Relaxed structures: Mg2Zn5O7

In Mg2Zn5O7, one Mg atom in 6 (site 2 of 2) was replaced by Ag, In or La. All runs used one cell of 42 atoms, in which the atoms and the lattice relaxed.

Mg2Zn5O7 (R3m), relaxed in PBEsol:
{"group": "R3m", "cell": {"a": 3.225, "c": 55.013}, "sites": [["Mg", "3a", 0, 0, 0.4281], ["Mg", "3a", 0, 0, 0.9996], ["O", "3a", 0, 0, 0.0355], ["O", "3a", 0, 0, 0.1787], ["O", "3a", 0, 0, 0.3216], ["O", "3a", 0, 0, 0.4641], ["O", "3a", 0, 0, 0.6072], ["O", "3a", 0, 0, 0.7502], ["O", "3a", 0, 0, 0.893], ["Zn", "3a", 0, 0, 0.1429], ["Zn", "3a", 0, 0, 0.2859], ["Zn", "3a", 0, 0, 0.5714], ["Zn", "3a", 0, 0, 0.7145], ["Zn", "3a", 0, 0, 0.8571]]}

Ag substituting for Mg (site 2 of 2) in Mg2Zn5O7 (R3m), 1 in 6, spin-polarized, relaxed in PBEsol:
42
Lattice="-4.8549 -2.803 0.0025 -4.8536 2.8007 0.0013 -1.6111 -0.9302 -18.4425" pbc="T T T"
O -8.083 -0.916 -16.518
O -4.833 -0.939 -16.52
O -1.623 -0.937 -16.521
Zn -4.854 -2.803 -15.831
Zn -6.457 -0.001 -15.833
Zn -3.228 0.012 -15.834
O -5.016 -2.896 -13.91
O -6.298 -0.093 -13.913
O -3.228 0.196 -13.914
Mg -6.467 -1.864 -13.165
Ag -3.231 -1.866 -13.186
Mg -4.847 0.936 -13.167
O -6.471 -1.868 -11.173
O -4.852 0.934 -11.174
O -3.236 -1.868 -10.98
Zn -8.089 -0.964 -10.487
Zn -4.878 -0.919 -10.489
Zn -1.592 -0.919 -10.492
O -8.089 -0.947 -8.511
O -4.863 -0.928 -8.513
O -1.606 -0.927 -8.516
Zn -4.844 -2.797 -7.875
Zn -6.48 0.005 -7.874
Zn -3.234 -0.01 -7.876
O -4.852 -2.801 -5.905
O -6.472 0.001 -5.905
O -3.234 -0.002 -5.906
Zn -6.471 -1.868 -5.262
Zn -3.235 -1.868 -5.256
Zn -4.852 0.934 -5.263
O -6.471 -1.867 -3.294
O -3.236 -1.868 -3.291
O -4.852 0.933 -3.295
Zn -8.089 -0.936 -2.633
Zn -4.854 -0.934 -2.634
Zn -1.616 -0.933 -2.641
O -8.089 -0.935 -0.669
O -4.854 -0.934 -0.671
O -1.617 -0.933 -0.68
Mg -3.233 -0.002 -0.051
Mg -4.856 -2.804 -0.05
Mg -6.472 0.002 -0.05

In substituting for Mg (site 2 of 2) in Mg2Zn5O7 (R3m), 1 in 6, relaxed in PBEsol:
42
Lattice="-4.8723 -2.813 0.0014 -4.8716 2.8118 0.0007 -1.6201 -0.9353 -18.4409" pbc="T T T"
O -8.117 -0.926 -16.518
O -4.859 -0.941 -16.519
O -1.63 -0.941 -16.52
Zn -4.881 -2.818 -15.897
Zn -6.481 -0.006 -15.897
Zn -3.244 0.015 -15.898
O -4.948 -2.857 -13.884
O -6.414 -0.044 -13.884
O -3.245 0.092 -13.885
Mg -6.493 -1.874 -13.168
In -3.245 -1.874 -13.158
Mg -4.869 0.939 -13.169
O -6.494 -1.874 -11.2
O -4.87 0.938 -11.201
O -3.246 -1.874 -11.063
Zn -8.118 -0.988 -10.455
Zn -4.914 -0.911 -10.455
Zn -1.578 -0.911 -10.456
O -8.118 -0.946 -8.506
O -4.878 -0.933 -8.506
O -1.615 -0.932 -8.507
Zn -4.864 -2.808 -7.853
Zn -6.501 0.004 -7.853
Zn -3.246 -0.007 -7.854
O -4.87 -2.812 -5.886
O -6.496 0.001 -5.886
O -3.247 -0.001 -5.887
Zn -6.495 -1.875 -5.255
Zn -3.247 -1.875 -5.251
Zn -4.87 0.937 -5.256
O -6.496 -1.874 -3.276
O -3.248 -1.875 -3.273
O -4.87 0.937 -3.277
Zn -1.623 -0.937 -2.652
Zn -8.12 -0.939 -2.646
Zn -4.872 -0.937 -2.647
O -8.12 -0.938 -0.661
O -4.872 -0.938 -0.661
O -1.624 -0.937 -0.669
Mg -4.874 -2.814 -0.079
Mg -6.496 0.002 -0.079
Mg -3.246 -0.002 -0.079

La substituting for Mg (site 2 of 2) in Mg2Zn5O7 (R3m), 1 in 6, relaxed in PBEsol:
42
Lattice="-4.9166 -2.8386 0.0029 -4.9153 2.8363 0.0014 -1.6308 -0.9415 -18.4059" pbc="T T T"
O -4.867 -0.966 -16.497
O -1.672 -0.965 -16.499
O -8.186 -0.896 -16.496
Zn -4.964 -2.866 -15.926
Zn -6.492 -0.029 -15.926
Zn -3.27 0.068 -15.928
O -5.133 -2.963 -13.907
O -6.323 -0.127 -13.907
O -3.27 0.263 -13.909
La -3.27 -1.888 -13.217
Mg -6.547 -1.889 -13.139
Mg -4.908 0.949 -13.14
O -6.552 -1.891 -11.175
O -4.913 0.946 -11.177
O -3.275 -1.891 -10.976
Zn -8.191 -1 -10.389
Zn -4.96 -0.918 -10.391
Zn -1.589 -0.917 -10.393
O -8.191 -0.96 -8.451
O -4.925 -0.938 -8.452
O -1.624 -0.938 -8.454
Zn -4.904 -2.831 -7.812
Zn -6.562 0.006 -7.812
Zn -3.274 -0.011 -7.813
O -4.914 -2.837 -5.844
O -6.554 0.002 -5.844
O -3.274 -0.002 -5.845
Zn -6.553 -1.89 -5.237
Zn -3.277 -1.892 -5.231
Zn -4.912 0.945 -5.238
O -4.911 0.943 -3.251
O -6.554 -1.889 -3.25
O -3.28 -1.894 -3.246
Zn -1.637 -0.945 -2.668
Zn -8.192 -0.948 -2.647
Zn -4.916 -0.946 -2.648
O -1.638 -0.946 -0.678
O -8.193 -0.948 -0.644
O -4.916 -0.946 -0.646
Mg -4.925 -2.844 -0.108
Mg -6.554 0.01 -0.108
Mg -3.268 -0.006 -0.11

La substituting for Mg (site 2 of 2) in Mg2Zn5O7 (R3m), 1 in 6, relaxed in r2SCAN:
42
Lattice="-4.918 -2.8394 0.0023 -4.9169 2.8375 0.0012 -1.6328 -0.9427 -18.4334" pbc="T T T"
O -4.868 -0.968 -16.528
O -1.676 -0.968 -16.529
O -8.19 -0.894 -16.527
Zn -4.971 -2.87 -15.956
Zn -6.491 -0.032 -15.956
Zn -3.272 0.071 -15.958
O -5.149 -2.973 -13.929
O -6.313 -0.135 -13.93
O -3.272 0.277 -13.931
Mg -6.551 -1.89 -13.167
La -3.272 -1.889 -13.243
Mg -4.911 0.949 -13.168
O -6.555 -1.892 -11.209
O -4.915 0.946 -11.21
O -3.276 -1.892 -10.992
Zn -8.194 -1.004 -10.404
Zn -4.965 -0.917 -10.405
Zn -1.587 -0.916 -10.406
O -8.194 -0.962 -8.465
O -4.929 -0.938 -8.466
O -1.624 -0.937 -8.468
Zn -4.905 -2.832 -7.819
Zn -6.565 0.006 -7.819
Zn -3.276 -0.012 -7.82
O -4.915 -2.838 -5.849
O -6.557 0.002 -5.849
O -3.276 -0.002 -5.85
Zn -6.555 -1.891 -5.24
Zn -3.278 -1.893 -5.235
Zn -4.914 0.945 -5.241
O -6.556 -1.889 -3.25
O -4.913 0.944 -3.252
O -3.281 -1.894 -3.247
Zn -4.918 -0.946 -2.65
Zn -1.638 -0.945 -2.669
Zn -8.195 -0.948 -2.649
O -1.638 -0.946 -0.674
O -8.195 -0.948 -0.641
O -4.917 -0.947 -0.642
Mg -6.556 0.011 -0.106
Mg -3.268 -0.006 -0.107
Mg -0.009 -0.005 -0.108
